Cubic MgCuNiIn from first principles

This crystal was derived from MgRhNiIn (F-43m) by replacing Rh by Cu.

r2SCAN: meta-GGA DFT (VASP), gave the structure
PBEsol: plane-wave DFT (VASP), relaxed for itself
RPA@r2SCAN: random-phase approximation (VASP), at the r2SCAN geometry
PET-OMat-S: machine-learned potential, relaxed for itself

Computing times, on virtual CPUs of a shared Intel Xeon server
Method | k-points | One run
r2SCAN (VASP) | 11×11×11 | 3.3 min on 1 CPU
PBEsol (VASP) | 11×11×11 | 32 s on 1 CPU
r2SCAN-L (VASP) | 11×11×11 | 2.2 min on 1 CPU
rSCAN (VASP) | 11×11×11 | 3.2 min on 2 CPUs
RPA@r2SCAN (VASP) | n/a | 61 min on 16 CPUs
PET-OMat-S | n/a | under 1 s on 1 CPU
One run is the wall time to compute the 4-atom cell from scratch, at fixed geometry with those k-points, plus any analysis of its bands, orbitals and charges, which differs between methods. The RPA's time for a cell covers about twenty starts of its program, on the primitive cell and several k-meshes, which count as one run.

The properties listed below are for a state with no moment on Ni. The RPA's numerical error is about 5 meV per atom in a crystal with a clear gap and 15 in one without, or at times three times that, so it doesn't resolve smaller differences. Its formation energies count from magnetic elements whose own energies can be 0.1 to 0.2 eV per atom off. The density of states is a broadened average over interpolated bands, and can be 20% or more from the value at the Fermi level itself.

Cubic, F-43m (No. 216), with a = 6.204 Å
Mg 4a (0, 0, 0)
Ni 4c (1/4, 1/4, 1/4)
Cu 4d (1/4, 1/4, 3/4)
In 4b (0, 0, 1/2)

Formation energy (eV/atom): r2SCAN gives −0.153, PBEsol gives −0.157, RPA@r2SCAN gives −0.161, PET-OMat-S gives −0.145
Volume per atom (Å³): r2SCAN gives 14.93, PBEsol gives 14.76, PET-OMat-S gives 15.31
Bulk modulus (GPa): r2SCAN gives 108, PBEsol gives 108, PET-OMat-S gives 96
Density of states at E_F (states/eV per atom): r2SCAN gives 0.36, PBEsol gives 0.37
Shear modulus (GPa): r2SCAN gives 46, PBEsol gives 44, PET-OMat-S gives 40
Debye temperature from elasticity (K): r2SCAN gives 340, PBEsol gives 334, PET-OMat-S gives 319
Highest phonon at Γ (cm⁻¹): PBEsol gives 270, PET-OMat-S gives 258

It has no band gap in r2SCAN.

At 0 K, PBEsol finds no imaginary vibration at the zone centre.